Relaxed structures: PbTe

In PbTe, a fraction x of the Te atoms was replaced by S. Every composition used one cell of 8 atoms with 4 of these sites, and the atoms and the lattice relaxed.

PbTe (Fm-3m), relaxed in PBE (CP2K):
{"group": "Fm-3m", "cell": {"a": 6.583}, "sites": [["Pb", "4b", 0, 0, 0.5], ["Te", "4a", 0, 0, 0]]}

Pb4Te3S (Pm-3m), unstable to distortion according to a learned potential, relaxed in PBEsol (Quantum ESPRESSO):
{"group": "Pm-3m", "cell": {"a": 6.321}, "sites": [["Pb", "1b", 0.5, 0.5, 0.5], ["Pb", "3d", 0, 0, 0.5], ["S", "1a", 0, 0, 0], ["Te", "3c", 0, 0.5, 0.5]]}

Pb4Te3S (Pm-3m), unstable to distortion according to a learned potential, relaxed in LDA (VASP):
{"group": "Pm-3m", "cell": {"a": 6.273}, "sites": [["Pb", "1b", 0.5, 0.5, 0.5], ["Pb", "3d", 0, 0, 0.5], ["S", "1a", 0, 0, 0], ["Te", "3c", 0, 0.5, 0.5]]}

Pb2TeS (P4/mmm), relaxed in PBEsol (Quantum ESPRESSO):
{"group": "P4/mmm", "cell": {"a": 4.377, "c": 6.205}, "sites": [["Pb", "1b", 0, 0, 0.5], ["Pb", "1c", 0.5, 0.5, 0], ["S", "1a", 0, 0, 0], ["Te", "1d", 0.5, 0.5, 0.5]]}

Pb2TeS (P4/mmm), relaxed in PBE (CP2K):
{"group": "P4/mmm", "cell": {"a": 4.483, "c": 6.355}, "sites": [["Pb", "1b", 0, 0, 0.5], ["Pb", "1c", 0.5, 0.5, 0], ["S", "1a", 0, 0, 0], ["Te", "1d", 0.5, 0.5, 0.5]]}

Pb4TeS3 (Pm-3m), unstable to distortion according to a learned potential, relaxed in PBEsol (Quantum ESPRESSO):
{"group": "Pm-3m", "cell": {"a": 6.052}, "sites": [["Pb", "1a", 0, 0, 0], ["Pb", "3c", 0, 0.5, 0.5], ["S", "3d", 0, 0, 0.5], ["Te", "1b", 0.5, 0.5, 0.5]]}

Pb4TeS3 (Pm-3m), unstable to distortion according to a learned potential, relaxed in LDA (VASP):
{"group": "Pm-3m", "cell": {"a": 6.004}, "sites": [["Pb", "1a", 0, 0, 0], ["Pb", "3c", 0, 0.5, 0.5], ["S", "3d", 0, 0, 0.5], ["Te", "1b", 0.5, 0.5, 0.5]]}

Pb4TeS3 (Pm-3m), unstable to distortion according to a learned potential, relaxed in PBE (CP2K):
{"group": "Pm-3m", "cell": {"a": 6.207}, "sites": [["Pb", "1a", 0, 0, 0], ["Pb", "3c", 0, 0.5, 0.5], ["S", "3d", 0, 0, 0.5], ["Te", "1b", 0.5, 0.5, 0.5]]}

PbS (Fm-3m), relaxed in PBE (CP2K):
{"group": "Fm-3m", "cell": {"a": 6.044}, "sites": [["Pb", "4b", 0, 0, 0.5], ["S", "4a", 0, 0, 0]]}
